Relaxed structures: KHfCl3

In KHfCl3, a fraction x of the Cl atoms was replaced by Br. Every composition used one cell of 10 atoms with 6 of these sites, and the atoms and the lattice relaxed.

K2Hf2BrCl5 (Amm2), unstable to distortion according to a learned potential, relaxed in PBEsol (VASP):
{"group": "Amm2", "cell": {"a": 5.388, "b": 7.307, "c": 13.215}, "sites": [["Br", "2a", 0, 0, 0.8233], ["Cl", "2b", 0.5, 0, 0.1736], ["Cl", "4d", 0, 0.2426, 0.5916], ["Cl", "4e", 0.5, 0.2344, 0.4231], ["Hf", "4c", 0.2504, 0, 0.0038], ["K", "2a", 0, 0, 0.323], ["K", "2b", 0.5, 0, 0.6432]]}

KHfBr2Cl (Cmcm), unstable to distortion according to a learned potential, relaxed in PBEsol (VASP):
{"group": "Cmcm", "cell": {"a": 7.92, "b": 12.875, "c": 5.466}, "sites": [["Br", "8g", 0.2396, 0.4066, 0.25], ["Cl", "4c", 0, 0.1699, 0.25], ["Hf", "4a", 0, 0, 0], ["K", "4c", 0, 0.3181, 0.75]]}

K2Hf2Br5Cl (Amm2), unstable to distortion according to a learned potential, relaxed in PBEsol (VASP):
{"group": "Amm2", "cell": {"a": 5.496, "b": 7.86, "c": 13.253}, "sites": [["Br", "2a", 0, 0, 0.1744], ["Br", "4d", 0, 0.242, 0.404], ["Br", "4e", 0.5, 0.235, 0.5843], ["Cl", "2b", 0.5, 0, 0.8308], ["Hf", "4c", 0.2507, 0, 0.9972], ["K", "2a", 0, 0, 0.6855], ["K", "2b", 0.5, 0, 0.3383]]}

KHfBr3 (P63/mmc), unstable to distortion according to a learned potential, relaxed in PBEsol (VASP):
{"group": "P6_3/mmc", "cell": {"a": 7.795, "c": 5.532}, "sites": [["Br", "6h", 0.1753, 0.3505, 0.75], ["Hf", "2a", 0, 0, 0], ["K", "2c", "1/3", "2/3", 0.25]]}
